Relaxed structures: Sc4Co

Films of Sc4Co with (101) faces were cut to different thicknesses. Each has the bulk's composition, and bare surfaces. The in-plane lattice was held at the bulk's, and all atoms relaxed.

Sc4Co (I4/m), relaxed in GAM (VASP):
{"group": "I4/m", "cell": {"a": 8.026, "c": 3.291}, "sites": [["Co", "2a", 0, 0, 0], ["Sc", "8h", 0.0792, 0.7365, 0.5]]}

Sc4Co (I4/m), relaxed in LDA (SIESTA):
{"group": "I4/m", "cell": {"a": 7.748, "c": 3.169}, "sites": [["Co", "2a", 0, 0, 0], ["Sc", "8h", 0.0778, 0.7406, 0.5]]}

The (101) surface of Sc4Co (I4/m), 5.9 Å film, relaxed in PBEsol (VASP):
10
Lattice="5.8193 0.0001 0 -0.4403 5.8026 0 0 0 18.4805" pbc="T T F"
Sc 1.871 5.458 6.972
Sc 5.141 1.232 7.47
Sc 4.729 4.126 7.759
Sc 2.113 2.606 8.713
Co 3.167 5.785 8.941
Co 5.389 2.467 9.54
Sc 0.624 5.646 9.767
Sc 3.827 4.126 10.722
Sc 3.855 1.218 11.011
Sc 0.865 2.794 11.508

The (101) surface of Sc4Co (I4/m), 5.9 Å film, relaxed in GAM (VASP):
10
Lattice="5.9088 -0.0055 0 -0.4526 5.8914 0 0 0 18.4805" pbc="T T F"
Sc 1.931 5.517 6.958
Sc 5.326 1.257 7.218
Sc 4.843 4.18 7.704
Sc 2.198 2.628 8.635
Co 3.813 0.094 8.981
Co 5.319 2.384 9.499
Sc 0.573 5.747 9.846
Sc 3.836 4.189 10.777
Sc 3.807 1.221 11.262
Sc 0.84 2.858 11.522

The (101) surface of Sc4Co (I4/m), 5.9 Å film, relaxed in r2SCAN (VASP):
10
Lattice="5.9187 0.0031 0 -0.4448 5.9019 0 0 0 18.4805" pbc="T T F"
Sc 1.761 5.729 6.834
Sc 4.772 4.214 7.736
Sc 5.056 1.258 7.785
Sc 2.087 2.76 8.635
Co 2.95 5.522 8.819
Co -0.163 2.873 9.662
Sc 0.701 5.635 9.845
Sc 4.096 1.239 10.696
Sc 3.935 4.184 10.744
Sc 1.026 2.666 11.646

The (101) surface of Sc4Co (I4/m), 5.9 Å film, relaxed in LDA (SIESTA):
10
Lattice="5.7029 -0.0043 0 -0.4359 5.6862 0 0 0 18.4805" pbc="T T F"
Sc 1.856 5.342 7.037
Sc 5.089 1.212 7.435
Sc 4.641 4.032 7.777
Sc 2.084 2.553 8.725
Co 3.607 0.024 8.969
Co 5.207 2.37 9.512
Sc 0.591 5.531 9.755
Sc 3.738 4.048 10.704
Sc 3.725 1.182 11.046
Sc 0.82 2.742 11.443

The (101) surface of Sc4Co (I4/m), 8.9 Å film, relaxed in PBEsol (VASP):
15
Lattice="5.8193 0.0001 0 -0.4403 5.8026 0 0 0 21.4484" pbc="T T F"
Sc 3.446 4.636 6.648
Sc 0.958 0.39 6.934
Co 4.82 0.562 8.04
Sc 2.849 2.13 8.54
Sc -0.238 3.312 8.691
Sc 2.911 5.134 9.591
Sc 0.469 0.499 10.024
Co 4.058 1.633 10.724
Sc 1.828 2.767 11.425
Sc 4.764 3.935 11.858
Sc 2.094 5.757 12.757
Sc 5.266 1.136 12.908
Co 3.295 2.704 13.408
Sc 1.339 2.876 14.515
Sc 4.23 4.433 14.801

The (101) surface of Sc4Co (I4/m), 8.9 Å film, relaxed in LDA (SIESTA):
15
Lattice="5.7029 -0.0043 0 -0.4359 5.6862 0 0 0 21.4484" pbc="T T F"
Sc 3.352 4.504 6.705
Sc 0.965 0.395 6.992
Co 4.734 0.514 8.071
Sc 2.81 2.078 8.579
Sc -0.206 3.273 8.702
Sc 2.841 5.005 9.616
Sc 0.472 0.497 10.033
Co 3.975 1.597 10.724
Sc 1.776 2.701 11.416
Sc 4.674 3.876 11.832
Sc 2.018 5.611 12.747
Sc 5.141 1.116 12.87
Co 3.217 2.68 13.377
Sc 1.283 2.803 14.457
Sc 4.163 4.376 14.743

The (101) surface of Sc4Co (I4/m), 11.9 Å film, relaxed in PBEsol (VASP):
20
Lattice="5.8193 0.0001 0 -0.4403 5.8026 0 0 0 24.4163" pbc="T T F"
Sc 3.649 4.586 6.631
Sc 1.073 0.161 6.998
Co 4.84 0.66 7.979
Sc 2.782 2.138 8.535
Sc 5.528 3.227 8.787
Sc 2.942 5.139 9.502
Sc 0.447 0.469 10.04
Co 4.039 1.687 10.715
Sc 1.814 2.884 11.451
Sc 4.618 3.913 11.927
Sc 2.616 0.169 12.489
Sc 5.421 1.198 12.965
Co 3.195 2.395 13.701
Sc 0.969 3.614 14.377
Sc 3.852 4.746 14.914
Sc 1.707 0.856 15.629
Sc 4.453 1.944 15.881
Co 2.395 3.422 16.437
Sc 0.343 3.922 17.418
Sc 3.146 5.298 17.785

The (101) surface of Sc4Co (I4/m), 11.9 Å film, relaxed in LDA (SIESTA):
20
Lattice="5.7029 -0.0043 0 -0.4359 5.6862 0 0 0 24.4163" pbc="T T F"
Sc 3.589 4.427 6.706
Sc 1.095 0.169 7.05
Co 4.773 0.617 8.013
Sc 2.753 2.074 8.598
Sc 5.455 3.172 8.822
Sc 2.897 5 9.533
Sc 0.465 0.451 10.062
Co 3.974 1.638 10.741
Sc 1.77 2.817 11.461
Sc 4.531 3.852 11.927
Sc 2.557 0.143 12.49
Sc 5.317 1.178 12.955
Co 3.113 2.357 13.676
Sc 0.92 3.548 14.355
Sc 3.754 4.681 14.883
Sc 1.632 0.823 15.595
Sc 4.334 1.921 15.819
Co 2.314 3.377 16.403
Sc 0.289 3.831 17.367
Sc 3.062 5.254 17.71
